Tetragonal HgMgBi from first principles

This crystal was built from KMgBi (P4/nmm) by replacing K by Hg.

Method
We optimised the atoms and lattice with plane-wave r2SCAN in VASP, keeping the symmetry. For comparison we relaxed it with PBEsol (VASP), the machine-learned potential SevenNet-0 and MS2 (VASP).

Computing times, on virtual CPUs of a shared server
Method | k-points | One run
r2SCAN (VASP) | 7×7×4 | not given
r2SCAN (GPAW) | 7×7×4 | 2.3 min on 4 CPUs
PBEsol (VASP) | 7×7×4 | not given
MS2 (VASP) | 7×7×4 | not given
SevenNet-0 | n/a | under 1 s on 1 CPU
One run is the wall time to compute the 6-atom cell from scratch, at fixed geometry with those k-points, plus any analysis of its bands, orbitals and charges, which differs between methods.

A machine-learned potential finds that this structure, once disturbed, distorts and gains at least 6 meV per atom. The density of states is a broadened average over interpolated bands, and can be 20% or more from the value at the Fermi level itself.

Properties
Formation energy (eV/atom): r2SCAN gives −0.099, PBEsol gives −0.143, SevenNet-0 gives −0.109, MS2 gives −0.149
Volume per atom (Å³): r2SCAN gives 26.31, PBEsol gives 25.06, SevenNet-0 gives 26.58, MS2 gives 24.80
Bulk modulus (GPa): SevenNet-0 gives 38
Density of states at E_F (states/eV per atom): r2SCAN gives 0.36, PBEsol gives 0.43, MS2 gives 0.42
Highest phonon at Γ (cm⁻¹): PBEsol gives 222, SevenNet-0 gives 190

It has no band gap in r2SCAN, and the states at the Fermi level are mainly Bi p and Hg s. With 10×10×6 k-points in place of 7×7×4, r2SCAN gives a density of states at E_F of 0.29 states/eV per atom.

Stability
At 0 K, SevenNet-0 finds a vibration that is very soft or unstable.

Structure
The crystal is tetragonal (P4/nmm). Its primitive cell in fractional coordinates:
a, b, c = 4.681, 4.681, 7.203 Å; α, β, γ = 90°, 90°, 90°
Mg 0 0 0
Mg 0.5 0.5 0
Hg 0 0.5 0.2698
Hg 0.5 0 0.7302
Bi 0 0.5 0.7169
Bi 0.5 0 0.2831